Crystal record: H4CdZnO4 (P2/m)

The starting structure is that of H2CdO2 (P-3m1), with half of the Cd replaced by Zn in one ordered arrangement.

The geometry is from r2SCAN+D3(BJ) (VASP, 520 eV cutoff) under symmetry constraints. Single-point runs followed with the hybrid HSE06@PBE (GPAW). Values from rev-vdW-DF2 (VASP) follow a separate relaxation.

Computing times, on virtual CPUs of a shared AMD EPYC server
Method | k-points | One run
r2SCAN+D3(BJ) (VASP) | 5×7×4 | not given
r2SCAN+D3(BJ) (GPAW) | 5×7×4 | 4.6 min on 4 CPUs
rev-vdW-DF2 (VASP) | 5×7×4 | not given
r2SCAN+rVV10 (VASP) | 5×7×4 | not given
HSE06@PBE (GPAW) | 3×4×2 | 88 s on 2 CPUs
One run is the wall time to compute the 10-atom cell from scratch, at fixed geometry with those k-points, plus any analysis of its bands, orbitals and charges, which differs between methods.

Property | r2SCAN+D3(BJ) | HSE06@PBE | rev-vdW-DF2
Band gap (eV) | 2.56 | 3.70 | 1.88
Formation energy (eV/atom) | −1.221 | n/a | −1.149
Volume per atom (Å³) | 8.81 | n/a | 9.10
Harmonic-mean electron mass (m_e) | 0.343 | n/a | 0.322
Harmonic-mean hole mass (m_e) | 1.21 | n/a | 1.24

In r2SCAN+D3(BJ) the gap is indirect; the valence edge is mainly O p; the conduction edge is mainly O s, Cd s and Zn s.

At 0 K, the machine-learned potential MACE-MPA-0+D3(BJ) finds it unstable, with imaginary vibration in a supercell of 40 atoms (down to 91i cm⁻¹).

The crystal is monoclinic (P2/m). Its primitive cell in extended XYZ format, in Å:
10
Lattice="4.5373 0 -0.0014 0 3.3248 0 -0.0018 0 5.8393" pbc="T T T"
H 2.522 0 2.04
H 2.059 1.662 1.135
H 2.477 1.662 4.703
H 2.014 0 3.798
O 3.49 0 2.044
O 1.092 1.662 1.131
O 3.444 1.662 4.707
O 1.046 0 3.794
Zn -0.001 1.662 2.92
Cd 0 0 0

Zn has 6 O at 2.10 to 2.15 Å; Cd has 6 O at 2.29 to 2.30 Å.